Ca4In2Ga2PN3 (I4mm)

Ca4In2Ga2PN3 was derived from Ca2InGaN2 (P4mm) by replacing 25% of the N by P in an ordered pattern.

How was it computed?
VASP relaxed the cell in r2SCAN, with PBE PAW potentials (N, P, Ca_sv, Ga_d, In_d), a 520 eV cutoff, Gaussian smearing of 0.1 eV. That geometry also served for the hybrid HSE06 (VASP). A copy was also relaxed with PBEsol (VASP) and the machine-learned potential MACE-MPA-0.

Computing times, on virtual CPUs of a shared AMD EPYC server
Method | k-points | One run
r2SCAN (VASP) | 6×6×6 | 2.8 min on 6 CPUs
PBEsol (VASP) | 6×6×6 | 3.9 min on 2 CPUs
MGGAC (VASP) | 6×6×6 | 3 min on 4 CPUs
HSE06 (VASP) | 6×6×6 | 61 min on 16 CPUs
MACE-MPA-0 | n/a | under 1 s on 1 CPU
One run is the wall time to compute the 12-atom cell from scratch, at fixed geometry with those k-points, plus any analysis of its bands, orbitals and charges, which differs between methods. HSE06 (VASP) takes its exact exchange from every second k-point along each axis.

In a related crystal, the density of states within 0.4 eV of E_F still moved on a denser k-mesh. The formation energy's elemental references include orthorhombic P. HSE06 tends to make a metal's bands too wide and its moments too large, so a GGA is often nearer to measurement. The density of states is a broadened average over interpolated bands, and can be 20% or more from the value at the Fermi level itself.

Where are the atoms?
Tetragonal, I4mm (No. 107), with a = 5.335 Å, c = 16.274 Å
P 2a (0, 0, 0.1561)
N 2a (0, 0, 0.6488), 4b (0, 1/2, 0.4868)
Ca 2a (0, 0, 0.9855), 2a (0, 0, 0.5032), 4b (0, 1/2, 0.1347)
Ga 4b (0, 1/2, 0.3734)
In 2a (0, 0, 0.3041), 2a (0, 0, 0.7768)

What is known of its stability?
At 0 K, MACE-MPA-0 finds no imaginary vibration in a supercell of 48 atoms. Its r2SCAN energy of mixing from Ca2InGaN2 and Ca2InGaP2 in the P4mm structure is +70 meV/atom.

What does the calculation predict?
Property | r2SCAN | HSE06 | PBEsol | MACE-MPA-0
Formation energy (eV/atom) | −0.739 | n/a | −0.661 | −0.594
Volume per atom (Å³) | 19.30 | n/a | 18.76 | 19.34
Bulk modulus (GPa) | n/a | n/a | n/a | 55
Density of states within 0.4 eV of E_F (states/eV per atom) | 0.16 | 0.12 | 0.17 | n/a

It has no band gap in r2SCAN. It has none in HSE06 either.